Relaxed structures: Ir3Rh5

In Ir3Rh5, every Rh atom was replaced by Pd, Pt or Au. Each began in the structure of Ir3Rh5, and the atoms and the lattice relaxed within its symmetry.

Ir3Rh5 (P4/mmm), relaxed in PBEsol (VASP):
{"group": "P4/mmm", "cell": {"a": 2.685, "c": 15.215}, "sites": [["Ir", "1b", 0, 0, 0.5], ["Ir", "2h", 0.5, 0.5, 0.1258], ["Rh", "1a", 0, 0, 0], ["Rh", "2g", 0, 0, 0.2493], ["Rh", "2h", 0.5, 0.5, 0.3761]]}

Ir3Rh5 (P4/mmm), relaxed in r2SCAN-L (VASP):
{"group": "P4/mmm", "cell": {"a": 2.717, "c": 15.41}, "sites": [["Ir", "1b", 0, 0, 0.5], ["Ir", "2h", 0.5, 0.5, 0.1257], ["Rh", "1a", 0, 0, 0], ["Rh", "2g", 0, 0, 0.2493], ["Rh", "2h", 0.5, 0.5, 0.3761]]}

Ir3Rh5 (P4/mmm), relaxed in vdW-DF-C09 (SIESTA):
{"group": "P4/mmm", "cell": {"a": 2.694, "c": 15.237}, "sites": [["Ir", "1b", 0, 0, 0.5], ["Ir", "2h", 0.5, 0.5, 0.1257], ["Rh", "1a", 0, 0, 0], ["Rh", "2g", 0, 0, 0.2493], ["Rh", "2h", 0.5, 0.5, 0.376]]}

Ir3Pd5 (P4/mmm), relaxed in PBEsol (VASP):
{"group": "P4/mmm", "cell": {"a": 2.723, "c": 15.452}, "sites": [["Ir", "1b", 0, 0, 0.5], ["Ir", "2h", 0.5, 0.5, 0.1241], ["Pd", "1a", 0, 0, 0], ["Pd", "2g", 0, 0, 0.2474], ["Pd", "2h", 0.5, 0.5, 0.377]]}

Ir3Pd5 (P4/mmm), relaxed in r2SCAN-L (VASP):
{"group": "P4/mmm", "cell": {"a": 2.761, "c": 15.676}, "sites": [["Ir", "1b", 0, 0, 0.5], ["Ir", "2h", 0.5, 0.5, 0.1239], ["Pd", "1a", 0, 0, 0], ["Pd", "2g", 0, 0, 0.2473], ["Pd", "2h", 0.5, 0.5, 0.3771]]}

Ir3Pd5 (P4/mmm), relaxed in vdW-DF-C09 (SIESTA):
{"group": "P4/mmm", "cell": {"a": 2.728, "c": 15.466}, "sites": [["Ir", "1b", 0, 0, 0.5], ["Ir", "2h", 0.5, 0.5, 0.1244], ["Pd", "1a", 0, 0, 0], ["Pd", "2g", 0, 0, 0.2478], ["Pd", "2h", 0.5, 0.5, 0.3769]]}

Ir3Pt5 (P4/mmm), relaxed in r2SCAN (VASP):
{"group": "P4/mmm", "cell": {"a": 2.77, "c": 15.584}, "sites": [["Ir", "1b", 0, 0, 0.5], ["Ir", "2h", 0.5, 0.5, 0.1227], ["Pt", "1a", 0, 0, 0], ["Pt", "2g", 0, 0, 0.2467], ["Pt", "2h", 0.5, 0.5, 0.3774]]}

Ir3Pt5 (P4/mmm), relaxed in PBEsol (VASP):
{"group": "P4/mmm", "cell": {"a": 2.751, "c": 15.512}, "sites": [["Ir", "1b", 0, 0, 0.5], ["Ir", "2h", 0.5, 0.5, 0.123], ["Pt", "1a", 0, 0, 0], ["Pt", "2g", 0, 0, 0.247], ["Pt", "2h", 0.5, 0.5, 0.3771]]}

Ir3Pt5 (P4/mmm), relaxed in r2SCAN-L (VASP):
{"group": "P4/mmm", "cell": {"a": 2.789, "c": 15.696}, "sites": [["Ir", "1b", 0, 0, 0.5], ["Ir", "2h", 0.5, 0.5, 0.1226], ["Pt", "1a", 0, 0, 0], ["Pt", "2g", 0, 0, 0.2467], ["Pt", "2h", 0.5, 0.5, 0.3773]]}

Ir3Pt5 (P4/mmm), relaxed in vdW-DF-C09 (SIESTA):
{"group": "P4/mmm", "cell": {"a": 2.757, "c": 15.576}, "sites": [["Ir", "1b", 0, 0, 0.5], ["Ir", "2h", 0.5, 0.5, 0.1233], ["Pt", "1a", 0, 0, 0], ["Pt", "2g", 0, 0, 0.2469], ["Pt", "2h", 0.5, 0.5, 0.3771]]}

Ir3Au5 (P4/mmm), relaxed in PBEsol (VASP):
{"group": "P4/mmm", "cell": {"a": 2.786, "c": 16.322}, "sites": [["Au", "1a", 0, 0, 0], ["Au", "2g", 0, 0, 0.2446], ["Au", "2h", 0.5, 0.5, 0.3766], ["Ir", "1b", 0, 0, 0.5], ["Ir", "2h", 0.5, 0.5, 0.1212]]}

Ir3Au5 (P4/mmm), relaxed in r2SCAN-L (VASP):
{"group": "P4/mmm", "cell": {"a": 2.811, "c": 16.857}, "sites": [["Au", "1a", 0, 0, 0], ["Au", "2g", 0, 0, 0.2443], ["Au", "2h", 0.5, 0.5, 0.377], ["Ir", "1b", 0, 0, 0.5], ["Ir", "2h", 0.5, 0.5, 0.1211]]}

Ir3Au5 (P4/mmm), relaxed in vdW-DF-C09 (SIESTA):
{"group": "P4/mmm", "cell": {"a": 2.794, "c": 16.442}, "sites": [["Au", "1a", 0, 0, 0], ["Au", "2g", 0, 0, 0.2453], ["Au", "2h", 0.5, 0.5, 0.3765], ["Ir", "1b", 0, 0, 0.5], ["Ir", "2h", 0.5, 0.5, 0.1218]]}

Ir3Au5 (P4/mmm), held on the lattice of Ir3Rh5, relaxed in r2SCAN (VASP):
{"group": "P4/mmm", "cell": {"a": 2.701, "c": 15.316}, "sites": [["Au", "1a", 0, 0, 0], ["Au", "2g", 0, 0, 0.2467], ["Au", "2h", 0.5, 0.5, 0.3758], ["Ir", "1b", 0, 0, 0.5], ["Ir", "2h", 0.5, 0.5, 0.1223]]}

Ir3Au5 (P4/mmm), held on the lattice of Ir3Rh5, relaxed in PBEsol (VASP):
{"group": "P4/mmm", "cell": {"a": 2.685, "c": 15.215}, "sites": [["Au", "1a", 0, 0, 0], ["Au", "2g", 0, 0, 0.2468], ["Au", "2h", 0.5, 0.5, 0.3758], ["Ir", "1b", 0, 0, 0.5], ["Ir", "2h", 0.5, 0.5, 0.1225]]}

Ir3Au5 (P4/mmm), held on the lattice of Ir3Rh5, relaxed in r2SCAN-L (VASP):
{"group": "P4/mmm", "cell": {"a": 2.717, "c": 15.41}, "sites": [["Au", "1a", 0, 0, 0], ["Au", "2g", 0, 0, 0.2467], ["Au", "2h", 0.5, 0.5, 0.3758], ["Ir", "1b", 0, 0, 0.5], ["Ir", "2h", 0.5, 0.5, 0.1224]]}

Ir3Au5 (P4/mmm), held on the lattice of Ir3Rh5, relaxed in vdW-DF-C09 (SIESTA):
{"group": "P4/mmm", "cell": {"a": 2.694, "c": 15.238}, "sites": [["Au", "1a", 0, 0, 0], ["Au", "2g", 0, 0, 0.2468], ["Au", "2h", 0.5, 0.5, 0.3759], ["Ir", "1b", 0, 0, 0.5], ["Ir", "2h", 0.5, 0.5, 0.1227]]}
